Crystal record: Ho2Mn3Os (Ama2)

The starting structure is that of DyOs2 (P63/mmc), with Dy replaced by Ho, and the Os on one of its sites replaced by Mn.

Method
VASP relaxed the atoms and the lattice in PBE, with PBE PAW potentials (Mn_pv, Ho_3, Os), a 520 eV cutoff, Gaussian smearing of 0.1 eV and 6×6×3 k-points along the computed cell's own vectors. The spins are collinear and spin–orbit coupling is left out, so no moment has an orbital part. An atom's moment is the part within a sphere round it, so the atoms' moments needn't add up to the cell's. In a test, such moments on V to Ni lay typically 0.2 to 0.4 μB from measured ordered moments. In a test, a search of spin orders like the one below ended with antiparallel spins for three in four known antiferromagnets, and with parallel ones for seven in eight ferromagnets.

Computing times, on virtual CPUs of a shared Intel Xeon server
Method | k-points | Work | Runs | Total CPU time
PBE (VASP) | 6×6×3 | 1 cell of 12 atoms, relaxed | 13 | 6.6 h
A total includes any relaxation, mostly from another method's geometry, and further runs for band edges, spin states, other properties or references, whose cells and meshes can differ.

The 4f electrons of Ho are frozen in the core, as in Ho³⁺, so no computed moment includes theirs. By Hund's rules the free ion has 10 μB, from spin and orbit together, and a crystal's field can lower that. The PBE formation energy is against the pure elements, each relaxed by the same method, and has no fitted corrections. In a test on known compounds, such values lay typically 0.05 eV per atom from measured enthalpies, and over 0.18 in one case of ten. It doesn't show whether the crystal is stable against other compounds.

Structure
The crystal is orthorhombic (Ama2). Its 12-atom cell in fractional coordinates:
a, b, c = 5.131, 5.246, 8.745 Å; α, β, γ = 90°, 90°, 119.28°
Mn 0.8374 0.1654 0.25
Mn 0.8388 0.6765 0.25
Mn 0.3532 0.1781 0.25
Mn 0.1751 0.8219 0.75
Mn 0.1623 0.3235 0.75
Mn 0.6721 0.8346 0.75
Ho 0.3288 0.6686 0.4369
Ho 0.6602 0.3314 0.5631
Ho 0.6602 0.3314 0.9369
Ho 0.3288 0.6686 0.0631
Os 0.9916 0 0.5
Os 0.9916 0 0

Spin moments in μB, without the 4f electrons of Ho, in the same order of atoms:
PBE: 2.39 2.47 −2.71 2.71 −2.47 −2.39 −0.05 0.05 0.05 −0.05 0.00 0.00

Results
Net spin moment of the 12-atom cell, without the 4f electrons of Ho: PBE gives 0.00 μB
Formation energy: PBE gives −0.110 eV/atom
Volume: PBE gives 17.11 Å³ per atom

In PBE the state given has antiparallel spins that cancel, and no gap or one of under 0.1 eV. Its spins started with sizes of 4 μB on Mn. The crystal was first relaxed from a start with parallel spins, and two other patterns of signs were then tried at that geometry. The lower lay 87 meV per atom of Mn below the first state, so it was relaxed in its turn and is the one given. The first had parallel spins, with a net moment of 11.40 μB for this cell. An order that wasn't tried may lie lower. The relaxation kept the symmetry of the atoms and their starting spins. Any distortions of under 0.02 Å were then averaged out. The crystal started in the space group P63/mmc and ended in Ama2. That change may belong to this one state at 0 K, and need not be seen in a sample.